Relaxed structures: AuInSn2

In AuInSn2, every In atom was replaced by Pd or Sb. Each began in the structure of AuInSn2, and the atoms and the lattice relaxed within its symmetry.

AuPdSn2 (P-3m1), held on the lattice of AuInSn2, relaxed in PBE (GPAW):
{"group": "P-3m1", "cell": {"a": 4.508, "c": 6.216}, "sites": [["Au", "1a", 0, 0, 0], ["Pd", "1b", 0, 0, 0.5], ["Sn", "2d", "1/3", "2/3", 0.273]]}
